Relaxed structures: In8P5As3

A uniaxial stress strained In8P5As3 along [100]. Positive strain is tensile. Indices refer to the conventional cell of the ordered crystal (Pm). On the hexagonal axes of the simpler crystal in which P and As aren't told apart, [100] is of the type <0001>. The atoms and the rest of the lattice relaxed, so that the only stress is the imposed one.

In8P5As3 (Pm), +0.8% uniaxial strain along [100], relaxed in PBE (Quantum ESPRESSO):
{"group": "Pm", "cell": {"a": 7.049, "b": 8.514, "c": 7.373, "beta": 90.01}, "sites": [["As", "1a", 0.6283, 0, 0.6637], ["As", "2c", 0.1285, 0.2521, 0.8356], ["In", "1a", 0.008, 0, 0.6591], ["In", "1a", 0.4946, 0, 0.3244], ["In", "1b", 0.4948, 0.5, 0.3357], ["In", "1b", 0.995, 0.5, 0.6592], ["In", "2c", 0.5084, 0.256, 0.8375], ["In", "2c", 0.994, 0.2506, 0.1733], ["P", "1a", 0.1252, 0, 0.3286], ["P", "1b", 0.1243, 0.5, 0.3325], ["P", "1b", 0.627, 0.5, 0.6637], ["P", "2c", 0.6244, 0.2524, 0.1702]]}

In8P5As3 (Pm), +1.6% uniaxial strain along [100], relaxed in PBE (Quantum ESPRESSO):
{"group": "Pm", "cell": {"a": 7.105, "b": 8.498, "c": 7.368, "beta": 90.0}, "sites": [["As", "1a", 0.629, 0, 0.6635], ["As", "2c", 0.1292, 0.2521, 0.8358], ["In", "1a", 0.007, 0, 0.6589], ["In", "1a", 0.4939, 0, 0.3245], ["In", "1b", 0.4942, 0.5, 0.3357], ["In", "1b", 0.9942, 0.5, 0.659], ["In", "2c", 0.5077, 0.256, 0.8377], ["In", "2c", 0.9934, 0.2507, 0.1732], ["P", "1a", 0.1259, 0, 0.3286], ["P", "1b", 0.125, 0.5, 0.3326], ["P", "1b", 0.6277, 0.5, 0.6636], ["P", "2c", 0.6251, 0.2524, 0.1702]]}

In8P5As3 (Pm), +2.4% uniaxial strain along [100], relaxed in PBE (Quantum ESPRESSO):
{"group": "Pm", "cell": {"a": 7.161, "b": 8.484, "c": 7.357, "beta": 90.0}, "sites": [["As", "1a", 0.6298, 0, 0.6634], ["As", "2c", 0.1299, 0.2522, 0.8358], ["In", "1a", 0.0064, 0, 0.6589], ["In", "1a", 0.4933, 0, 0.3245], ["In", "1b", 0.4937, 0.5, 0.3357], ["In", "1b", 0.9934, 0.5, 0.659], ["In", "2c", 0.5071, 0.2559, 0.8377], ["In", "2c", 0.9928, 0.2507, 0.1732], ["P", "1a", 0.1265, 0, 0.3287], ["P", "1b", 0.1255, 0.5, 0.3327], ["P", "1b", 0.6283, 0.5, 0.6635], ["P", "2c", 0.6257, 0.2524, 0.1702]]}

In8P5As3 (Pm), +2.4% uniaxial strain along [100], other dimensions held, relaxed in PBE (Quantum ESPRESSO):
{"group": "Pm", "cell": {"a": 7.161, "b": 8.528, "c": 7.382, "beta": 90.01}, "sites": [["As", "1a", 0.6293, 0, 0.6638], ["As", "2c", 0.1295, 0.2521, 0.8355], ["In", "1a", 0.0066, 0, 0.6588], ["In", "1a", 0.4937, 0, 0.3246], ["In", "1b", 0.4941, 0.5, 0.3357], ["In", "1b", 0.9938, 0.5, 0.659], ["In", "2c", 0.5074, 0.256, 0.8377], ["In", "2c", 0.9932, 0.2507, 0.1731], ["P", "1a", 0.1262, 0, 0.3285], ["P", "1b", 0.1252, 0.5, 0.3325], ["P", "1b", 0.628, 0.5, 0.6638], ["P", "2c", 0.6254, 0.2524, 0.1703]]}
